TaW2MoN4 (P-6m2)

TaW2MoN4 was derived from VW2MoN4 (P-6m2; itself made from MoN by substitution) by replacing V by Ta.

Method
The geometry is from PBEsol (420 eV cutoff) under symmetry constraints. Values from the machine-learned potential PET-OMAD-S and r2SCAN follow a separate relaxation.

Computing times, on virtual CPUs of a shared Intel Xeon (Granite Rapids) server
Method | k-points | One run
PBEsol | 16×16×4 | 68 s on 1 CPU
r2SCAN | 16×16×4 | 46 s on 1 CPU
PET-OMAD-S | n/a | under 1 s on 1 CPU
One run is the wall time to compute the 8-atom cell from scratch, at fixed geometry with those k-points, plus any analysis of its bands, orbitals and charges, which differs between methods.

The resistivity is only the part that phonons cause in a perfect, ordered crystal, by the Boltzmann equation with harmonic phonons and no thermal expansion. In tests, half of 39 compounds measured 1.2 to 2 times PBEsol's, in part from their defects. A third measured more, carbides often several times as much, and a few somewhat less. Spin-orbit coupling is left out, and can matter with Ta or W: in tests with Ta, W, Re, Ir and Pt, leaving it out put the resistivity 4 to 36% low. The mean over directions is the inverse of the mean conductivity, and is near a polycrystal's value.

Structure
The crystal is hexagonal, P-6m2 (No. 187), with a = 2.851 Å, c = 11.457 Å. Its sites are N 2h (1/3, 2/3, 0.1209), 2i (2/3, 1/3, 0.3752); Ta 1b (0, 0, 1/2); Mo 1a (0, 0, 0); W 2g (0, 0, 0.2483).

Properties
Method | Formation energy (eV/atom) | Volume per atom (Å³) | Resistivity from phonons at 300 K (mean over directions), in μΩ cm | Bulk modulus (GPa)
PBEsol | −0.650 | 10.08 | 28.0 | 391
PET-OMAD-S | −0.650 | 10.12 | n/a | 357
r2SCAN | −0.559 | 10.22 | n/a | 384

It has no band gap in PBEsol, and the states at the Fermi level are mainly W d and Mo d.

Stability
At 0 K, PBEsol finds no imaginary vibration in a supercell of 144 atoms, though PET-OMAD-S finds it unstable, with imaginary vibration in a supercell of 32 atoms (down to 55i cm⁻¹).